Computed properties of La2PdGe (Amm2)

La2PdGe was modelled from Ba2PdGe (Amm2) by replacing Ba by La.

Method
The geometry is from r2SCAN (our DFT code, 500 eV cutoff) under symmetry constraints. Values from PBEsol (our DFT code) and the machine-learned potential PET-MAD-S 1.6 follow a separate relaxation.

Computing times, on virtual CPUs of a shared AMD EPYC server
Method | k-points | One run
r2SCAN (our DFT code) | 8×9×9 | 84 s on 1 CPU
PBEsol (our DFT code) | 8×9×9 | 52 s on 1 CPU
SCAN+rVV10 (VASP) | 8×9×9 | not given
r2SCAN+SOC (our DFT code) | 8×9×9 | 82 s on 2 CPUs
HSE06 (our DFT code) | 5×5×5 | 46 s on 2 CPUs
PET-MAD-S 1.6 | n/a | under 1 s on 1 CPU
One run is the wall time to compute the 4-atom cell from scratch, at fixed geometry with those k-points, plus any analysis of its bands, orbitals and charges, which differs between methods.

Structure
The crystal is orthorhombic, Amm2 (No. 38), with a = 4.435 Å, b = 4.216 Å, c = 11.467 Å. Its sites are Ge 2b (1/2, 0, 0.5706); Pd 2a (0, 0, 0.7253); La 2a (0, 0, 0.0111), 2b (1/2, 0, 0.2822).

Properties
Property | Method and value
Formation energy (eV/atom) | r2SCAN gives −0.907, PBEsol gives −0.813, PET-MAD-S 1.6 gives −0.908
Volume per atom (Å³) | r2SCAN gives 26.80, PBEsol gives 25.44, PET-MAD-S 1.6 gives 26.66
Bulk modulus (GPa) | PBEsol gives 64, PET-MAD-S 1.6 gives 54
Shear modulus (GPa) | PBEsol gives 22, PET-MAD-S 1.6 gives 20
Debye temperature from elasticity (K) | PBEsol gives 195, PET-MAD-S 1.6 gives 189
Highest TO phonon at Γ (cm⁻¹) | PBEsol gives 160, PET-MAD-S 1.6 gives 145

It has no band gap in r2SCAN.

Stability
At 0 K, PBEsol finds no imaginary vibration at the zone centre.